Orthorhombic Ca2RhNiZn from first principles

This crystal was modelled from Ca2RhPdZn (Imm2) by replacing Pd by Ni.

Method
We optimised the atoms and lattice with plane-wave r2SCAN in our DFT code, keeping the symmetry. For comparison we relaxed it with the hybrid HSE06 (our DFT code) and PBEsol (our DFT code).

Computing times, on virtual CPUs of a shared AMD EPYC server
Method | k-points | One run
r2SCAN (our DFT code) | 9×9×12 | 3 min on 1 CPU
PBEsol (our DFT code) | 9×9×12 | 1.7 min on 1 CPU
v2-sregTM (VASP) | 9×9×12 | not given
r2SCAN+rVV10 (our DFT code) | 9×9×12 | 98 s on 1 CPU
HSE06 (our DFT code) | 7×7×10 | 70 s on 6 CPUs
HISS (our DFT code) | 7×7×10 | 75 s on 6 CPUs
PBEsol+DMFT (w2dynamics) | 8×8×8 | not given
One run is the wall time to compute the 5-atom cell from scratch, at fixed geometry with those k-points, plus any analysis of its bands, orbitals and charges, which differs between methods. DMFT's k-points and times are for primitive cells, which can have fewer atoms, and one run covers its bands and all the iterations of its loop.

The properties listed below are for a state with no moment on Ni. HSE06 tends to make a metal's bands too wide and its moments too large, so a GGA is often nearer to measurement. The density of states is a broadened average over interpolated bands, and can be 20% or more from the value at the Fermi level itself.

Structure
The crystal is orthorhombic (Imm2). Its primitive cell in JSON:
{"lattice_angstrom": [[-2.0602, -4.3511, -2.7119], [-2.0602, 4.3511, -2.7119], [4.1204, 0.0, 0.0]], "species": ["Ca", "Ca", "Zn", "Rh", "Ni"], "fractional": [[0.2982, 0.6994, 0.9988], [0.6994, 0.2982, 0.9988], [0.9968, 0.9968, 0.4968], [0.2736, 0.2736, 0.2736], [0.7426, 0.7426, 0.7426]]}

Properties
Formation energy (eV/atom): r2SCAN gives −0.367, HSE06 gives −0.382, PBEsol gives −0.341
Volume per atom (Å³): r2SCAN gives 19.45, HSE06 gives 19.81, PBEsol gives 19.00
Bulk modulus (GPa): PBEsol gives 76
Density of states at E_F (states/eV per atom): r2SCAN gives 0.42, HSE06 gives 0.32, PBEsol gives 0.45
Shear modulus (GPa): PBEsol gives 34
Debye temperature from elasticity (K): PBEsol gives 312

It has no band gap in r2SCAN. It has none in HSE06 or HISS either. Dynamical mean-field theory (PBEsol+DMFT in w2dynamics; U = 8.5 eV and J = 0.93 eV on Ni d; U = 4.5 eV and J = 0.67 eV on Rh d) describes the paramagnet at 600 K. Such results depend on U and J. The paramagnet is a Fermi liquid. It has a mass enhancement of 1.2 and no large unscreened d moment.

Stability
At 0 K, r2SCAN finds no imaginary vibration at the zone centre.